Relaxed structures: CaFe2Si4O12

In CaFe2Si4O12, one O atom in 24 (site 5 of 6) was replaced by N or F. All runs used one cell of 38 atoms, in which the atoms and the lattice relaxed.

N substituting for O (site 5 of 6) in CaFe2Si4O12 (C2), 1 in 24, spin-polarized, not the ground state, relaxed in r2SCAN:
38
Lattice="-3.2255 -4.4039 -5.0778 -3.2333 4.3921 -5.0626 6.475 -4.4124 -4.9665" pbc="T T T"
O 0.508 -5.166 -13.13
Fe -0.796 -3.458 -12.521
O -2.323 -2.31 -12.416
O 2.268 -4.237 -11.325
N -0.365 -3.769 -10.74
Si 1.261 -3.613 -10.189
O 1.851 -2.18 -9.74
O 1.355 -4.459 -8.769
O -3.475 -0.064 -8.802
O -0.614 0.152 -8.811
O -1.123 -5.145 -8.137
O -0.925 -2.292 -7.794
O 3.899 -6.71 -7.678
Si -4.41 -0.8 -7.668
Si 0.434 -5.215 -7.637
Fe -2.424 -3.411 -7.59
Ca -2.395 1.723 -7.588
Ca 2.433 -2.686 -7.515
Si -0.426 -0.814 -7.499
Si 4.431 -5.223 -7.412
O -3.921 -2.284 -7.37
O 1.135 -0.769 -7.02
O -1.357 -0.077 -6.363
O 3.522 -4.451 -6.289
O 0.63 -4.255 -6.316
O -1.896 -3.776 -5.665
O 3.05 -2.175 -5.3
O -1.828 2.197 -5.344
Si -0.358 -3.627 -5.168
Fe -3.222 3.602 -5.054
Fe 1.645 -0.775 -5.028
Si 3.642 -3.611 -4.863
Si -1.248 0.748 -4.934
O 0.229 -2.182 -4.756
O 0.28 0.612 -4.419
O 5.172 -3.762 -4.337
O -2.24 0.113 -3.79
O -0.483 -0.769 -1.972

N substituting for O (site 5 of 6) in CaFe2Si4O12 (C2), 1 in 24, spin-polarized, not the ground state, relaxed in PBEsol:
38
Lattice="-3.2193 -4.3814 -5.0696 -3.2114 4.3496 -5.047 6.4206 -4.3726 -4.9469" pbc="T T T"
O 0.443 -5.137 -13.083
O 0.629 -2.328 -12.632
Fe -0.838 -3.462 -12.455
O -2.378 -2.35 -12.344
O 2.223 -4.254 -11.282
N -0.451 -3.815 -10.603
Si 1.216 -3.634 -10.145
Fe 3.208 -0.808 -9.99
O 1.779 -2.171 -9.716
O -3.461 -0.051 -8.781
O -0.632 0.17 -8.769
O 1.399 -4.476 -8.725
O -1.139 -5.106 -8.197
O -0.884 -2.303 -7.802
Si -4.404 -0.818 -7.674
Si 0.409 -5.196 -7.629
Fe -2.387 -3.406 -7.601
Ca -2.361 1.716 -7.591
Ca 2.364 -2.662 -7.482
Si -0.422 -0.812 -7.46
Si 4.39 -5.184 -7.365
O -3.9 -2.317 -7.433
O 1.137 -0.766 -6.948
O 3.476 -4.375 -6.263
O 0.614 -4.226 -6.312
O -1.4 -0.104 -6.348
O -1.908 -3.727 -5.664
O 2.987 -2.096 -5.315
O -1.798 2.188 -5.324
Si -0.363 -3.562 -5.165
Fe 1.661 -0.718 -5.033
Si -1.224 0.722 -4.924
Si 3.596 -3.526 -4.838
O 0.253 -2.129 -4.736
O 0.338 0.556 -4.46
O 5.133 -3.694 -4.318
O -2.219 0.092 -3.781
O -0.46 -0.778 -1.959

F substituting for O (site 5 of 6) in CaFe2Si4O12 (C2), 1 in 24, spin-polarized, not the ground state, relaxed in r2SCAN:
38
Lattice="-3.2792 -4.4287 -5.1311 -3.2411 4.4049 -5.1342 6.4298 -4.387 -4.9653" pbc="T T T"
O 0.383 -5.148 -13.195
Fe -0.888 -3.424 -12.92
O -2.38 -2.301 -12.519
O 2.129 -4.282 -11.379
F -0.27 -3.648 -10.624
Si 1.299 -3.624 -10.168
O 1.803 -2.176 -9.777
O -3.558 -0.086 -8.879
O -0.648 0.163 -8.897
O 1.3 -4.477 -8.784
O -1.198 -5.158 -8.168
O -0.947 -2.271 -7.854
Si -4.489 -0.84 -7.761
O 3.859 -6.687 -7.722
Si 0.35 -5.231 -7.651
Fe -2.452 -3.427 -7.664
Ca 2.385 -2.641 -7.559
Si -0.438 -0.787 -7.563
Ca -2.454 1.733 -7.638
Si 4.381 -5.2 -7.483
O -3.976 -2.314 -7.473
O 1.117 -0.707 -7.051
O 3.425 -4.438 -6.371
O -1.375 -0.06 -6.424
O 0.551 -4.27 -6.33
O -1.968 -3.775 -5.714
O -1.816 2.214 -5.423
O 2.953 -2.156 -5.345
Si -0.447 -3.669 -5.176
Fe -3.224 3.64 -5.142
Fe 1.47 -0.886 -5.018
Si -1.236 0.779 -4.997
Si 3.538 -3.608 -4.946
O 0.108 -2.227 -4.731
O 5.083 -3.712 -4.492
O 0.302 0.646 -4.485
O -2.234 0.134 -3.856
O -0.498 -0.762 -2.021

F substituting for O (site 5 of 6) in CaFe2Si4O12 (C2), 1 in 24, spin-polarized, not the ground state, relaxed in PBEsol:
38
Lattice="-3.2876 -4.4211 -5.1243 -3.2486 4.408 -5.1372 6.449 -4.3786 -4.9612" pbc="T T T"
O 0.378 -5.134 -13.19
Fe -0.876 -3.403 -12.928
O -2.374 -2.306 -12.529
O 2.147 -4.252 -11.377
F -0.275 -3.62 -10.615
Si 1.298 -3.597 -10.165
O 1.813 -2.145 -9.761
O -3.556 -0.069 -8.872
O -0.652 0.176 -8.891
O 1.315 -4.459 -8.777
O -1.204 -5.171 -8.179
O -0.94 -2.269 -7.834
Si -4.505 -0.831 -7.761
O 3.868 -6.683 -7.728
Si 0.353 -5.232 -7.661
Fe -2.453 -3.404 -7.664
Ca 2.4 -2.622 -7.554
Ca -2.466 1.734 -7.619
Si 4.397 -5.189 -7.474
O -3.986 -2.312 -7.472
Si -0.427 -0.775 -7.55
O 1.134 -0.705 -7.031
O 3.423 -4.43 -6.366
O -1.384 -0.042 -6.42
O 0.557 -4.274 -6.327
O -1.984 -3.768 -5.709
O 2.963 -2.139 -5.353
O -1.818 2.237 -5.423
Si -0.454 -3.674 -5.181
Fe -3.231 3.646 -5.149
Fe 1.449 -0.913 -5
Si -1.235 0.796 -4.984
Si 3.55 -3.594 -4.937
O 0.111 -2.219 -4.729
O 5.107 -3.701 -4.495
O 0.309 0.647 -4.478
O -2.249 0.147 -3.851
O -0.495 -0.78 -2.019
